Crystal record: SrCu3 (R-3m)

The starting structure is a calculated one from the Open Quantum Materials Database.

Method
The geometry is from r2SCAN (our DFT code, 500 eV cutoff) under symmetry constraints. Values from the hybrid HSE06 (our DFT code) follow a separate relaxation.

Computing times, on virtual CPUs of a shared AMD EPYC server
Method | k-points | One run
r2SCAN (our DFT code) | 11×11×11 | 43 s on 1 CPU
r2SCAN+SOC (our DFT code) | 11×11×11 | 2 min on 1 CPU
HSE06 (our DFT code) | 9×9×9 | 46 s on 6 CPUs
One run is the wall time to compute the 4-atom cell from scratch, at fixed geometry with those k-points, plus any analysis of its bands, orbitals and charges, which differs between methods.

The plasma energy is the unscreened one, from the bands' slopes on the Fermi surface, which was sampled on a fine grid of its own, and not on the k-mesh. It is not the plasmon's energy, which is shifted by transitions between bands. Among metals that have been measured, Drude fits to optical data mostly come within 10% of such values for simple and noble metals. They are up to about 40% lower for transition metals and their compounds, and lower still for strongly correlated ones. The mean over directions is a root mean square, and can be far from the value in any one direction: here the values in the basal plane and along c differ by a factor of up to 2.3. The resistivity is only the part that phonons cause in a perfect, ordered crystal, by the Boltzmann equation with harmonic phonons and no thermal expansion. In tests, half of 74 compounds measured 1.1 to 2 times r2SCAN's value, or 1.2 to 2.1 times PBEsol's, in part from their defects. A quarter measured more, carbides often several times as much, and a few about a third less than was computed. The mean over directions is the inverse of the mean conductivity, and is near a polycrystal's value. HSE06 tends to make a metal's bands too wide and its moments too large, so a GGA is often nearer to measurement.

Properties
Method | Formation energy (eV/atom) | Volume per atom (Å³) | Resistivity from phonons at 300 K (mean over directions), in μΩ cm | Drude plasma energy (mean over directions), in eV
r2SCAN | −0.065 | 19.76 | 8.71 | 5.21
HSE06 | −0.058 | 20.68 | n/a | n/a

It has no band gap in r2SCAN. It has none in HSE06 either. GAM in the program VASP disagrees on the formation energy, giving 0.174 eV/atom.

Stability
At 0 K, r2SCAN finds no imaginary vibration in a supercell of 256 atoms.

Structure
{"space_group": "R-3m (No. 166, hexagonal axes)", "abc_angstrom": [4.172, 4.172, 15.732], "angles": [90, 90, 120], "sites": [["Cu", "3b", 0, 0, 0.5], ["Cu", "6c", 0, 0, 0.1895], ["Sr", "3a", 0, 0, 0]]}